Relaxed structures: B2NAs

Films of B2NAs with (010) faces were cut to different thicknesses. Each has the bulk's composition, and bare surfaces. Indices refer to the conventional cell of the ordered crystal (C2/m). The in-plane lattice was held at the bulk's, and all atoms relaxed.

B2NAs (C2/m), relaxed in PBE (VASP):
{"group": "C2/m", "cell": {"a": 13.235, "b": 2.634, "c": 5.379, "beta": 104.43}, "sites": [["As", "4i", 0.1015, 0, 0.4533], ["B", "4i", 0.1719, 0, 0.1369], ["B", "4i", 0.1829, 0.5, 0.7532], ["N", "4i", 0.151, 0.5, 0.9911]]}

The (010) surface of B2NAs (C2/m), 3.9 Å film, relaxed in PBE (VASP):
24
Lattice="12.9794 -0.2924 0 -0.743 5.3282 0 0 0 15.6148" pbc="T T F"
B 2.038 1.796 6.425
B 10.198 3.239 6.425
As 7.872 0.481 6.521
As 4.364 4.555 6.521
N 1.72 0.504 6.554
N 10.516 4.532 6.554
B 8.845 2.307 6.823
B 3.391 2.729 6.823
B 11.332 -0.137 7.807
B 4.318 0.535 7.807
N 4.112 1.889 7.807
As 11.414 1.971 7.807
As 0.822 3.064 7.807
N 8.124 3.147 7.807
B 7.919 4.501 7.807
B 0.904 5.172 7.807
B 8.845 2.307 8.791
B 3.391 2.729 8.791
N 1.72 0.504 9.061
As 7.872 0.481 9.094
N 10.516 4.532 9.061
As 4.364 4.555 9.094
B 2.038 1.796 9.19
B 10.198 3.239 9.19

The (010) surface of B2NAs (C2/m), 5.2 Å film, relaxed in PBE (VASP):
32
Lattice="12.9794 -0.2924 0 -0.743 5.3282 0 0 0 16.9223" pbc="T T F"
As 7.777 0.233 6.188
As 4.459 4.803 6.188
B 2.493 1.975 6.482
B 9.743 3.061 6.482
N 2.17 0.658 6.561
N 10.067 4.378 6.561
B 8.237 2.241 6.905
B 3.999 2.795 6.905
As 11.373 1.955 7.289
As 0.863 3.08 7.289
B 11.242 -0.169 7.598
B 0.994 5.205 7.598
B 4.932 0.585 7.889
B 7.304 4.451 7.889
N 4.626 1.994 7.954
N 7.611 3.042 7.954
N 1.492 0.524 8.968
B 1.186 1.933 9.033
B 11.05 3.103 9.033
N 10.744 4.512 8.968
B 7.855 2.395 9.325
B 4.381 2.641 9.325
As 7.724 0.27 9.634
As 4.512 4.766 9.634
B 10.86 -0.016 10.017
B 1.376 5.051 10.017
B 3.625 0.543 10.441
N 3.949 1.86 10.361
N 8.288 3.176 10.361
B 8.611 4.493 10.441
As 11.32 1.992 10.734
As 0.916 3.043 10.734

The (010) surface of B2NAs (C2/m), 6.5 Å film, relaxed in PBE (VASP):
40
Lattice="12.9794 -0.2924 0 -0.743 5.3282 0 0 0 18.2297" pbc="T T F"
As 5.304 -0.009 6.086
As 6.932 5.045 6.086
B 9.736 2.421 6.671
B 2.501 2.614 6.671
B 8.326 1.532 6.768
B 3.911 3.504 6.768
N 2.75 1.234 6.986
N 9.486 3.802 6.986
As 11.354 1.438 7.409
As 0.882 3.598 7.409
B 4.205 1.247 7.482
B 8.032 3.789 7.482
N 7.643 2.335 7.804
N 4.594 2.701 7.804
B 2.051 0.358 7.923
B 10.186 4.678 7.923
As 8.634 -0.183 9.115
N 1.431 1.021 9.115
B 7.663 1.749 9.115
B 1.064 2.434 9.115
B 11.172 2.602 9.115
B 4.573 3.287 9.115
N 10.805 4.015 9.115
As 3.602 5.219 9.115
B 2.051 0.358 10.307
B 10.186 4.678 10.307
N 7.643 2.335 10.425
N 4.594 2.701 10.425
B 4.205 1.247 10.748
B 8.032 3.789 10.748
As 11.354 1.438 10.82
As 0.882 3.598 10.82
N 2.75 1.234 11.244
N 9.486 3.802 11.244
B 8.326 1.532 11.462
B 3.911 3.504 11.462
B 9.736 2.421 11.558
B 2.501 2.614 11.558
As 5.304 -0.009 12.144
As 6.932 5.045 12.144
